Tetragonal Cu2HgCl4 from first principles

Cu2HgCl4 was derived from Cu2HgI4 (I-42m) by replacing I by Cl.

VASP relaxed the cell in r2SCAN, with PBE PAW potentials (Cl, Cu, Hg), a 500 eV cutoff, Gaussian smearing of 0.02 eV. That geometry also served for the hybrid PBEsol0 (PySCF). A copy was also relaxed with PBEsol (Quantum ESPRESSO) and the machine-learned potential PET-OMAD-S.

Computing times, on virtual CPUs of a shared Intel Xeon server
Method | k-points | One run
r2SCAN (VASP) | 5×5×5 | not given
r2SCAN (GPAW) | 5×5×5 | 3.5 min on 4 CPUs
PBEsol (Quantum ESPRESSO) | 5×5×5 | not given
rSCAN (GPAW) | 5×5×5 | 4.7 min on 2 CPUs
PBEsol0 (PySCF) | 3×3×3 | not given
PET-OMAD-S | n/a | under 1 s on 1 CPU
One run is the wall time to compute the 7-atom cell from scratch, at fixed geometry with those k-points, plus any analysis of its bands, orbitals and charges, which differs between methods.

Spin-orbit coupling is left out of the properties listed below, though the crystal holds Hg.

The crystal is tetragonal, I-42m (No. 121), with a = 5.279 Å, c = 12.032 Å. Its sites are Cu 4d (0, 1/2, 1/4); Cl 8i (0.264, 0.264, 0.3626); Hg 2b (0, 0, 1/2). Cu has 4 Cl at 2.31 Å; Hg has 4 Cl at 2.57 Å.

Property | r2SCAN | PBEsol0 | PBEsol | PET-OMAD-S
Band gap (eV) | 0.19 | 1.57 | 0.00 | n/a
Formation energy (eV/atom) | −0.627 | n/a | −0.516 | −0.511
Volume per atom (Å³) | 23.95 | n/a | 23.28 | 23.31
Bulk modulus (GPa) | 20 | n/a | 19 | n/a
Shear modulus (GPa) | 3 | n/a | 4 | n/a
Highest TO phonon at Γ (cm⁻¹) | n/a | n/a | 249 | 245

The r2SCAN gap is so narrow that the bands may be crossed or inverted. The tight-binding model GFN1-xTB disagrees on the volume per atom, giving 25.78 Å³. Local-orbital LDA in the program SIESTA has no result, as it relaxes the crystal to another structure.

At 0 K, PBEsol finds no imaginary vibration at the zone centre, though PET-OMAD-S finds a vibration that is very soft or unstable.